Relaxed structures: NaMgAs

In NaMgAs, every As atom was replaced by P or Bi. Each began in the structure of NaMgAs, and the atoms and the lattice relaxed within its symmetry.

NaMgAs (F-43m), relaxed in r2SCAN (VASP):
{"group": "F-43m", "cell": {"a": 6.486}, "sites": [["As", "4c", 0.25, 0.25, 0.25], ["Mg", "4b", 0, 0, 0.5], ["Na", "4a", 0, 0, 0]]}

NaMgAs (F-43m), relaxed in PBEsol (VASP):
{"group": "F-43m", "cell": {"a": 6.492}, "sites": [["As", "4c", 0.25, 0.25, 0.25], ["Mg", "4b", 0, 0, 0.5], ["Na", "4a", 0, 0, 0]]}

NaMgAs (F-43m), relaxed in AM05 (Quantum ESPRESSO):
{"group": "F-43m", "cell": {"a": 6.515}, "sites": [["As", "4c", 0.25, 0.25, 0.25], ["Mg", "4b", 0, 0, 0.5], ["Na", "4a", 0, 0, 0]]}

NaMgAs (F-43m), relaxed in rSCAN (GPAW):
{"group": "F-43m", "cell": {"a": 6.505}, "sites": [["As", "4c", 0.25, 0.25, 0.25], ["Mg", "4b", 0, 0, 0.5], ["Na", "4a", 0, 0, 0]]}

NaMgP (F-43m), relaxed in r2SCAN (VASP):
{"group": "F-43m", "cell": {"a": 6.316}, "sites": [["Mg", "4b", 0, 0, 0.5], ["Na", "4a", 0, 0, 0], ["P", "4c", 0.25, 0.25, 0.25]]}

NaMgP (F-43m), relaxed in PBEsol (VASP):
{"group": "F-43m", "cell": {"a": 6.315}, "sites": [["Mg", "4b", 0, 0, 0.5], ["Na", "4a", 0, 0, 0], ["P", "4c", 0.25, 0.25, 0.25]]}

NaMgP (F-43m), relaxed in AM05 (Quantum ESPRESSO):
{"group": "F-43m", "cell": {"a": 6.335}, "sites": [["Mg", "4b", 0, 0, 0.5], ["Na", "4a", 0, 0, 0], ["P", "4c", 0.25, 0.25, 0.25]]}

NaMgP (F-43m), relaxed in rSCAN (GPAW):
{"group": "F-43m", "cell": {"a": 6.33}, "sites": [["Mg", "4b", 0, 0, 0.5], ["Na", "4a", 0, 0, 0], ["P", "4c", 0.25, 0.25, 0.25]]}

NaMgBi (F-43m), relaxed in PBEsol (VASP):
{"group": "F-43m", "cell": {"a": 7.063}, "sites": [["Bi", "4c", 0.25, 0.25, 0.25], ["Mg", "4b", 0, 0, 0.5], ["Na", "4a", 0, 0, 0]]}

NaMgBi (F-43m), relaxed in AM05 (Quantum ESPRESSO):
{"group": "F-43m", "cell": {"a": 7.091}, "sites": [["Bi", "4c", 0.25, 0.25, 0.25], ["Mg", "4b", 0, 0, 0.5], ["Na", "4a", 0, 0, 0]]}

NaMgBi (F-43m), relaxed in rSCAN (GPAW):
{"group": "F-43m", "cell": {"a": 7.103}, "sites": [["Bi", "4c", 0.25, 0.25, 0.25], ["Mg", "4b", 0, 0, 0.5], ["Na", "4a", 0, 0, 0]]}

NaMgP (F-43m), held on the lattice of NaMgAs, relaxed in r2SCAN (VASP):
{"group": "F-43m", "cell": {"a": 6.486}, "sites": [["Mg", "4b", 0, 0, 0.5], ["Na", "4a", 0, 0, 0], ["P", "4c", 0.25, 0.25, 0.25]]}

NaMgP (F-43m), held on the lattice of NaMgAs, relaxed in PBEsol (VASP):
{"group": "F-43m", "cell": {"a": 6.492}, "sites": [["Mg", "4b", 0, 0, 0.5], ["Na", "4a", 0, 0, 0], ["P", "4c", 0.25, 0.25, 0.25]]}

NaMgP (F-43m), held on the lattice of NaMgAs, relaxed in AM05 (Quantum ESPRESSO):
{"group": "F-43m", "cell": {"a": 6.515}, "sites": [["Mg", "4b", 0, 0, 0.5], ["Na", "4a", 0, 0, 0], ["P", "4c", 0.25, 0.25, 0.25]]}

NaMgP (F-43m), held on the lattice of NaMgAs, relaxed in rSCAN (GPAW):
{"group": "F-43m", "cell": {"a": 6.505}, "sites": [["Mg", "4b", 0, 0, 0.5], ["Na", "4a", 0, 0, 0], ["P", "4c", 0.25, 0.25, 0.25]]}
